Relaxed structures: Pd6Ni2AgSn3

In Pd6Ni2AgSn3, every Ag atom was replaced by Co or Au. Each began in the structure of Pd6Ni2AgSn3, and the atoms and the lattice relaxed within its symmetry.

Pd6Ni2AgSn3 (C2/m), relaxed in r2SCAN (VASP):
{"group": "C2/m", "cell": {"a": 9.646, "b": 5.667, "c": 6.847, "beta": 91.32}, "sites": [["Ag", "2d", 0, 0.5, 0.5], ["Ni", "4i", 0.1661, 0, 0.1718], ["Pd", "4f", 0.25, 0.25, 0.5], ["Pd", "8j", 0.0816, 0.2475, 0.8372], ["Sn", "2c", 0, 0, 0.5], ["Sn", "4i", 0.175, 0.5, 0.155]]}

Pd6Ni2AgSn3 (C2/m), relaxed in SG4 (VASP):
{"group": "C2/m", "cell": {"a": 9.574, "b": 5.614, "c": 6.796, "beta": 91.18}, "sites": [["Ag", "2d", 0, 0.5, 0.5], ["Ni", "4i", 0.1663, 0, 0.171], ["Pd", "4f", 0.25, 0.25, 0.5], ["Pd", "8j", 0.0817, 0.2476, 0.8369], ["Sn", "2c", 0, 0, 0.5], ["Sn", "4i", 0.1739, 0.5, 0.1562]]}

Pd6CoNi2Sn3 (C2/m), spin-polarized, relaxed in PBEsol (VASP):
{"group": "C2/m", "cell": {"a": 9.538, "b": 5.496, "c": 6.734, "beta": 90.11}, "sites": [["Co", "2c", 0, 0, 0.5], ["Ni", "4i", 0.1668, 0.5, 0.8328], ["Pd", "4f", 0.25, 0.25, 0.5], ["Pd", "8j", 0.0834, 0.2501, 0.1666], ["Sn", "2d", 0, 0.5, 0.5], ["Sn", "4i", 0.1668, 0, 0.8333]]}

Pd6Ni2AuSn3 (C2/m), relaxed in PBEsol (VASP):
{"group": "C2/m", "cell": {"a": 9.611, "b": 5.612, "c": 6.804, "beta": 90.85}, "sites": [["Au", "2d", 0, 0.5, 0.5], ["Ni", "4i", 0.1648, 0, 0.1701], ["Pd", "4f", 0.25, 0.25, 0.5], ["Pd", "8j", 0.083, 0.2476, 0.8378], ["Sn", "2c", 0, 0, 0.5], ["Sn", "4i", 0.1737, 0.5, 0.1558]]}

Pd6Ni2AuSn3 (C2/m), relaxed in SG4 (VASP):
{"group": "C2/m", "cell": {"a": 9.605, "b": 5.609, "c": 6.803, "beta": 90.86}, "sites": [["Au", "2d", 0, 0.5, 0.5], ["Ni", "4i", 0.1649, 0, 0.1699], ["Pd", "4f", 0.25, 0.25, 0.5], ["Pd", "8j", 0.0829, 0.2477, 0.8377], ["Sn", "2c", 0, 0, 0.5], ["Sn", "4i", 0.1734, 0.5, 0.1561]]}
